Relaxed structures: SnWO5

Shear strain was applied to SnWO5 between [100] and [010]. The strain is the decrease of the right angle between them, in hundredths of a radian. Indices refer to the conventional cell of the ordered crystal (Pm). Only the atoms relaxed in the strained cells.

SnWO5 (Pm), +1.8% shear strain between [100] and [010], relaxed in PBE (VASP) (doubtful: the cells may differ in a second way, such as a distortion that only some of them made, so their differences needn't come from the stated change):
7
Lattice="3.8257 0.0344 -0.0001 0.0342 3.8021 0 -0.9556 -0.0086 6.7678" pbc="T T T"
O 2.934 3.827 1.206
O 1.024 1.926 1.389
W 0.906 0.114 1.477
O 1.047 3.802 3.279
O 2.312 1.881 4.925
Sn 1.91 3.784 5.232
O 0.083 3.769 6.178

SnWO5 (Pm), +3.6% shear strain between [100] and [010], relaxed in PBE (VASP) (doubtful: the cells may differ in a second way, such as a distortion that only some of them made, so their differences needn't come from the stated change):
7
Lattice="3.8257 0.0689 -0.0001 0.0684 3.8021 0 -0.9556 -0.0172 6.7678" pbc="T T T"
O 2.899 0.055 1.207
O 1.035 1.935 1.39
W 0.907 0.126 1.478
O 1.084 3.815 3.278
O 2.329 1.895 4.923
Sn 1.946 3.802 5.234
O 0.118 3.761 6.179

SnWO5 (Pm), +5.4% shear strain between [100] and [010], relaxed in PBE (VASP) (doubtful: the cells may differ in a second way, such as a distortion that only some of them made, so their differences needn't come from the stated change):
7
Lattice="3.8257 0.1033 -0.0001 0.1027 3.8021 0 -0.9556 -0.0258 6.7678" pbc="T T T"
O 2.9 0.087 1.206
O 1.046 1.944 1.39
W 0.906 0.134 1.478
O 1.12 3.828 3.279
O 2.347 1.911 4.921
Sn 1.982 3.822 5.234
O 0.155 3.753 6.18
